Relaxed structures: Li2BaCaP2

Films of Li2BaCaP2 with (11-20) faces were cut to different thicknesses. Each has the bulk's composition, and bare surfaces. Indices refer to the conventional cell of the ordered crystal (P-3m1). The in-plane lattice was held at the bulk's, and all atoms relaxed.

Li2BaCaP2 (P-3m1), relaxed in HSE06:
{"group": "P-3m1", "cell": {"a": 4.407, "c": 7.826}, "sites": [["Ba", "1a", 0, 0, 0], ["Ca", "1b", 0, 0, 0.5], ["Li", "2d", "1/3", "2/3", 0.3171], ["P", "2d", "1/3", "2/3", 0.717]]}

The (11-20) surface of Li2BaCaP2 (P-3m1), 4.4 Å film, relaxed in HSE06:
12
Lattice="7.827 0 0 0 7.6327 0 0 0 15.1929" pbc="T T F"
Li 4.971 0.876 6.321
Li 2.856 6.757 6.321
Ca 3.914 3.816 6.502
P 2.29 1.475 6.768
P 5.537 6.158 6.768
Ba 0 3.816 6.897
Ba 0 0 8.296
P 5.537 2.341 8.425
P 2.29 5.291 8.425
Ca 3.914 0 8.691
Li 2.856 2.941 8.872
Li 4.971 4.692 8.872

The (11-20) surface of Li2BaCaP2 (P-3m1), 4.4 Å film, relaxed in PBEsol:
12
Lattice="7.679 0 0 0 7.5964 0 0 0 15.1929" pbc="T T F"
Li 4.899 0.877 6.302
Li 2.78 6.719 6.302
Ca 3.839 3.798 6.512
P 2.243 1.467 6.784
P 5.436 6.129 6.784
Ba 0 3.798 6.867
Ba 0 0 8.326
P 5.436 2.331 8.409
P 2.243 5.265 8.409
Ca 3.839 0 8.681
Li 2.78 2.921 8.891
Li 4.899 4.676 8.891

The (11-20) surface of Li2BaCaP2 (P-3m1), 4.4 Å film, relaxed in r2SCAN:
12
Lattice="7.8279 0 0 0 7.6565 0 0 0 15.1929" pbc="T T F"
Li 4.986 0.88 6.301
Li 2.842 6.776 6.301
Ca 3.914 3.828 6.521
P 2.292 1.477 6.765
P 5.536 6.18 6.765
Ba 0 3.828 6.873
Ba 0 0 8.32
P 5.536 2.351 8.427
P 2.292 5.305 8.427
Ca 3.914 0 8.672
Li 2.842 2.948 8.892
Li 4.986 4.709 8.892

The (11-20) surface of Li2BaCaP2 (P-3m1), 6.6 Å film, relaxed in HSE06:
18
Lattice="7.827 0 0 0 7.6327 0 0 0 17.3859" pbc="T T F"
Li 4.878 0.833 6.067
Li 2.949 6.799 6.067
Ba 0 3.816 6.391
P 2.388 1.47 6.512
P 5.439 6.163 6.512
Ca 3.914 3.816 6.924
Ba 0 0 8.693
Ca 3.914 0 8.693
Li 1.995 2.499 8.693
P 5.92 2.591 8.693
P 1.907 5.041 8.693
Li 5.832 5.134 8.693
Ca 3.914 3.816 10.462
P 2.388 1.47 10.874
P 5.439 6.163 10.874
Ba 0 3.816 10.995
Li 4.878 0.833 11.319
Li 2.949 6.799 11.319

The (11-20) surface of Li2BaCaP2 (P-3m1), 6.6 Å film, relaxed in PBEsol:
18
Lattice="7.679 0 0 0 7.5964 0 0 0 17.3859" pbc="T T F"
Li 4.82 0.846 6.09
Li 2.858 6.75 6.09
Ba 0 3.798 6.374
P 2.33 1.467 6.541
P 5.349 6.13 6.541
Ca 3.839 3.798 6.951
Ba 0 0 8.693
Ca 3.839 0 8.693
Li 1.886 2.501 8.693
P 5.827 2.571 8.693
P 1.852 5.025 8.693
Li 5.793 5.096 8.693
Ca 3.839 3.798 10.435
P 2.33 1.467 10.845
P 5.349 6.13 10.845
Ba 0 3.798 11.012
Li 4.82 0.846 11.296
Li 2.858 6.75 11.296

The (11-20) surface of Li2BaCaP2 (P-3m1), 6.6 Å film, relaxed in r2SCAN:
18
Lattice="7.8279 0 0 0 7.6565 0 0 0 17.3859" pbc="T T F"
Li 4.888 0.838 6.057
Li 2.94 6.818 6.057
Ba 0 3.828 6.369
P 2.391 1.475 6.517
P 5.437 6.182 6.517
Ca 3.914 3.828 6.93
Ba 0 0 8.693
Ca 3.914 0 8.693
Li 1.982 2.512 8.693
P 5.915 2.601 8.693
P 1.913 5.056 8.693
Li 5.846 5.145 8.693
Ca 3.914 3.828 10.456
P 2.391 1.475 10.869
P 5.437 6.182 10.869
Ba 0 3.828 11.017
Li 4.888 0.838 11.329
Li 2.94 6.818 11.329

The (11-20) surface of Li2BaCaP2 (P-3m1), 8.8 Å film, relaxed in HSE06:
24
Lattice="7.827 0 0 0 7.6327 0 0 0 19.5788" pbc="T T F"
Li 4.86 0.893 6.285
Li 2.967 6.739 6.285
Ba 0 3.816 6.39
P 2.376 1.46 6.63
P 5.451 6.173 6.63
Ca 3.914 3.816 7.001
Ba 0 0 8.216
P 5.865 2.53 8.605
P 1.962 5.102 8.605
Li 1.861 2.556 8.824
Li 5.966 5.076 8.824
Ca 3.914 0 8.872
Ca 3.914 3.816 10.707
Li 5.966 1.26 10.754
Li 1.861 6.373 10.754
P 1.962 1.286 10.973
P 5.865 6.347 10.973
Ba 0 3.816 11.363
Ca 3.914 0 12.578
P 5.451 2.357 12.949
P 2.376 5.276 12.949
Ba 0 0 13.188
Li 2.967 2.923 13.294
Li 4.86 4.71 13.294

The (11-20) surface of Li2BaCaP2 (P-3m1), 8.8 Å film, relaxed in PBEsol:
24
Lattice="7.679 0 0 0 7.5964 0 0 0 19.5788" pbc="T T F"
Li 4.794 0.905 6.312
Li 2.885 6.692 6.312
Ba 0 3.798 6.357
P 2.328 1.461 6.666
P 5.351 6.136 6.666
Ca 3.839 3.798 7.05
Ba 0 0 8.192
P 5.791 2.513 8.605
P 1.888 5.083 8.605
Li 1.709 2.56 8.838
Li 5.97 5.036 8.838
Ca 3.839 0 8.896
Li 5.97 1.238 10.741
Ca 3.839 3.798 10.683
Li 1.709 6.359 10.741
P 1.888 1.285 10.974
P 5.791 6.311 10.974
Ba 0 3.798 11.387
Ca 3.839 0 12.529
P 5.351 2.338 12.913
P 2.328 5.259 12.913
Ba 0 0 13.222
Li 2.885 2.893 13.267
Li 4.794 4.703 13.267

The (11-20) surface of Li2BaCaP2 (P-3m1), 8.8 Å film, relaxed in r2SCAN:
24
Lattice="7.8279 0 0 0 7.6565 0 0 0 19.5788" pbc="T T F"
Li 4.865 0.897 6.256
Li 2.963 6.76 6.256
Ba 0 3.828 6.372
P 2.38 1.465 6.622
P 5.448 6.192 6.622
Ca 3.914 3.828 7.003
Ba 0 0 8.216
P 5.859 2.543 8.611
P 1.969 5.114 8.611
Li 1.864 2.565 8.821
Li 5.964 5.092 8.821
Ca 3.914 0 8.857
Ca 3.914 3.828 10.722
Li 5.964 1.263 10.758
Li 1.864 6.393 10.758
P 1.969 1.285 10.967
P 5.859 6.371 10.967
Ba 0 3.828 11.363
Ca 3.914 0 12.576
P 5.448 2.363 12.957
P 2.38 5.293 12.957
Ba 0 0 13.207
Li 2.963 2.932 13.323
Li 4.865 4.725 13.323

The (11-20) surface of Li2BaCaP2 (P-3m1), 11.0 Å film, relaxed in HSE06:
30
Lattice="7.827 0 0 0 7.6327 0 0 0 21.7717" pbc="T T F"
Li 4.843 0.876 6.256
Li 2.984 6.757 6.256
Ba 0 3.816 6.44
P 2.362 1.463 6.557
P 5.465 6.17 6.557
Ca 3.914 3.816 6.896
Ba 0 0 8.263
P 5.785 2.534 8.645
P 2.042 5.098 8.645
Li 2.161 2.513 8.765
Li 5.666 5.12 8.765
Ca 3.914 0 8.889
Li 5.874 1.218 10.886
P 2.107 1.276 10.886
Ba 0 3.816 10.886
Ca 3.914 3.816 10.886
Li 1.953 6.414 10.886
P 5.72 6.357 10.886
Ca 3.914 0 12.883
Li 2.161 2.513 13.007
Li 5.666 5.12 13.007
P 5.785 2.534 13.126
P 2.042 5.098 13.126
Ba 0 0 13.509
Ca 3.914 3.816 14.876
P 2.362 1.463 15.215
P 5.465 6.17 15.215
Ba 0 3.816 15.332
Li 4.843 0.876 15.515
Li 2.984 6.757 15.515

The (11-20) surface of Li2BaCaP2 (P-3m1), 11.0 Å film, relaxed in PBEsol:
30
Lattice="7.679 0 0 0 7.5964 0 0 0 21.7717" pbc="T T F"
Li 4.781 0.884 6.27
Li 2.898 6.712 6.27
Ba 0 3.798 6.472
P 2.303 1.456 6.585
P 5.375 6.14 6.585
Ca 3.839 3.798 6.883
Ba 0 0 8.295
P 5.657 2.521 8.655
P 2.022 5.076 8.655
Li 2.147 2.509 8.779
Li 5.532 5.087 8.779
Ca 3.839 0 8.886
Li 5.749 1.217 10.886
P 2.067 1.269 10.886
Ba 0 3.798 10.886
Ca 3.839 3.798 10.886
P 5.612 6.327 10.886
Li 1.93 6.379 10.886
Ca 3.839 0 12.886
Li 2.147 2.509 12.993
Li 5.532 5.087 12.993
P 5.657 2.521 13.116
P 2.022 5.076 13.116
Ba 0 0 13.476
Ca 3.839 3.798 14.889
P 2.303 1.456 15.187
P 5.375 6.14 15.187
Ba 0 3.798 15.3
Li 4.781 0.884 15.502
Li 2.898 6.712 15.502

The (11-20) surface of Li2BaCaP2 (P-3m1), 11.0 Å film, relaxed in r2SCAN:
30
Lattice="7.8279 0 0 0 7.6565 0 0 0 21.7717" pbc="T T F"
Li 4.851 0.879 6.224
Li 2.977 6.778 6.224
Ba 0 3.828 6.422
P 2.365 1.467 6.548
P 5.463 6.19 6.548
Ca 3.914 3.828 6.885
Ba 0 0 8.27
P 5.771 2.546 8.643
P 2.057 5.111 8.643
Li 2.178 2.521 8.761
Li 5.65 5.135 8.761
Ca 3.914 0 8.868
Li 5.84 1.227 10.886
P 2.124 1.278 10.886
Ba 0 3.828 10.886
Ca 3.914 3.828 10.886
Li 1.988 6.43 10.886
P 5.704 6.379 10.886
Ca 3.914 0 12.904
Li 2.178 2.521 13.011
Li 5.65 5.135 13.011
P 5.771 2.546 13.128
P 2.057 5.111 13.128
Ba 0 0 13.501
Ca 3.914 3.828 14.887
P 2.365 1.467 15.224
P 5.463 6.19 15.224
Ba 0 3.828 15.35
Li 4.851 0.879 15.548
Li 2.977 6.778 15.548
